Computed properties of SrZrO2Te (P4/mmm)

This crystal was built from SrTiO2S (P4/mmm; itself made from SrTiO3 by substitution) by replacing Ti by Zr, then replacing S by Te.

Method
We optimised the atoms and lattice with plane-wave PBEsol in VASP, keeping the symmetry. We then ran G0W0@PBEsol (VASP) on the result. For comparison we relaxed it with the machine-learned potential MACE-MPA-0.

Computing times, on virtual CPUs of a shared Intel Xeon (Granite Rapids) server
Method | k-points | One run
PBEsol (VASP) | 6×6×5 | not given
r2SCAN+D3(BJ) (our DFT code) | 6×6×5 | 16 s on 1 CPU
r2SCANh (our DFT code) | 4×4×3 | 1.9 min on 1 CPU
G0W0@PBEsol (VASP) | 3×3×2 | not given
MACE-MPA-0 | n/a | under 1 s on 1 CPU
One run is the wall time to compute the 5-atom cell from scratch, at fixed geometry with those k-points, plus any analysis of its bands, orbitals and charges, which differs between methods.

A machine-learned potential finds that this structure, once disturbed, distorts and gains at least 340 meV per atom. The G0W0@PBEsol k-mesh misses a band edge, which was reached by a step of 0.34 eV along the PBEsol bands. Spin-orbit coupling is left out of the properties listed below, though the crystal holds Te.

Structure
data_SrZrO2Te
_symmetry_space_group_name_H-M 'P4/mmm'
_symmetry_Int_Tables_number 123
_cell_length_a 4.248
_cell_length_b 4.248
_cell_length_c 5.777
_cell_angle_alpha 90
_cell_angle_beta 90
_cell_angle_gamma 90
loop_
_atom_site_label
_atom_site_fract_x
_atom_site_fract_y
_atom_site_fract_z
O1 0 0.5 0.5
Te1 0.5 0.5 0
Zr1 0.5 0.5 0.5
Sr1 0 0 0

Stability
At 0 K, PBEsol finds it unstable, with imaginary vibration at the zone centre (down to 144i cm⁻¹).

Properties
Band gap (eV): PBEsol gives 1.47, G0W0@PBEsol gives 2.27
Formation energy (eV/atom): PBEsol gives −2.246, MACE-MPA-0 gives −2.242
Volume per atom (Å³): PBEsol gives 20.85, MACE-MPA-0 gives 21.50
Bulk modulus (GPa): PBEsol gives 93, MACE-MPA-0 gives 91
Harmonic-mean electron mass (m_e): PBEsol gives 0.274

In PBEsol the gap is indirect; the valence edge is mainly O p; the conduction edge is mainly Sr d. r2SCAN+D3(BJ) in our DFT code disagrees on the harmonic-mean electron mass, giving 0.385 m_e.